Relaxed structures: Co4GeSi3

Hydrostatic pressure was applied to Co4GeSi3. The atoms and the lattice relaxed at each pressure.

Co4GeSi3 (R3), relaxed in PBE+rVV10L (VASP):
{"group": "R3", "cell": {"a": 6.31, "c": 7.788}, "sites": [["Co", "3a", 0, 0, 0.6478], ["Co", "9b", 0.0205, 0.76, 0.1166], ["Ge", "3a", 0, 0, 0.3437], ["Si", "9b", 0.1088, 0.3982, 0.5529]]}

Co4GeSi3 (R3), at 2.5 GPa, relaxed in PBE (Quantum ESPRESSO):
{"group": "R3", "cell": {"a": 6.297, "c": 7.772}, "sites": [["Co", "3a", 0, 0, 0.6479], ["Co", "9b", 0.0209, 0.7602, 0.1166], ["Ge", "3a", 0, 0, 0.3438], ["Si", "9b", 0.1086, 0.3981, 0.5528]]}

Co4GeSi3 (R3), at 2.5 GPa, relaxed in PBE+rVV10L (VASP):
{"group": "R3", "cell": {"a": 6.285, "c": 7.758}, "sites": [["Co", "3a", 0, 0, 0.6483], ["Co", "9b", 0.0213, 0.7605, 0.1165], ["Ge", "3a", 0, 0, 0.3439], ["Si", "9b", 0.1086, 0.3983, 0.5528]]}

Co4GeSi3 (R3), at 2.5 GPa, relaxed in r2SCAN (GPAW):
{"group": "R3", "cell": {"a": 6.247, "c": 7.705}, "sites": [["Co", "3a", 0, 0, 0.648], ["Co", "9b", 0.0228, 0.7613, 0.1166], ["Ge", "3a", 0, 0, 0.3439], ["Si", "9b", 0.1083, 0.3984, 0.5527]]}

Co4GeSi3 (R3), at 5 GPa, relaxed in PBE (Quantum ESPRESSO):
{"group": "R3", "cell": {"a": 6.274, "c": 7.743}, "sites": [["Co", "3a", 0, 0, 0.6483], ["Co", "9b", 0.0217, 0.7606, 0.1165], ["Ge", "3a", 0, 0, 0.344], ["Si", "9b", 0.1083, 0.3982, 0.5528]]}

Co4GeSi3 (R3), at 5 GPa, relaxed in PBE+rVV10L (VASP):
{"group": "R3", "cell": {"a": 6.263, "c": 7.73}, "sites": [["Co", "3a", 0, 0, 0.6486], ["Co", "9b", 0.0221, 0.7609, 0.1164], ["Ge", "3a", 0, 0, 0.344], ["Si", "9b", 0.1084, 0.3983, 0.5528]]}

Co4GeSi3 (R3), at 5 GPa, relaxed in r2SCAN (GPAW):
{"group": "R3", "cell": {"a": 6.226, "c": 7.679}, "sites": [["Co", "3a", 0, 0, 0.6483], ["Co", "9b", 0.0235, 0.7616, 0.1165], ["Ge", "3a", 0, 0, 0.344], ["Si", "9b", 0.1081, 0.3985, 0.5527]]}

Co4GeSi3 (R3), at 7.5 GPa, relaxed in PBE (Quantum ESPRESSO):
{"group": "R3", "cell": {"a": 6.251, "c": 7.715}, "sites": [["Co", "3a", 0, 0, 0.6486], ["Co", "9b", 0.0223, 0.761, 0.1164], ["Ge", "3a", 0, 0, 0.3441], ["Si", "9b", 0.1081, 0.3982, 0.5527]]}

Co4GeSi3 (R3), at 7.5 GPa, relaxed in PBE+rVV10L (VASP):
{"group": "R3", "cell": {"a": 6.241, "c": 7.704}, "sites": [["Co", "3a", 0, 0, 0.6489], ["Co", "9b", 0.0227, 0.7612, 0.1163], ["Ge", "3a", 0, 0, 0.3441], ["Si", "9b", 0.1082, 0.3983, 0.5527]]}

Co4GeSi3 (R3), at 7.5 GPa, relaxed in r2SCAN (GPAW):
{"group": "R3", "cell": {"a": 6.207, "c": 7.655}, "sites": [["Co", "3a", 0, 0, 0.6486], ["Co", "9b", 0.024, 0.7619, 0.1164], ["Ge", "3a", 0, 0, 0.3441], ["Si", "9b", 0.108, 0.3985, 0.5526]]}
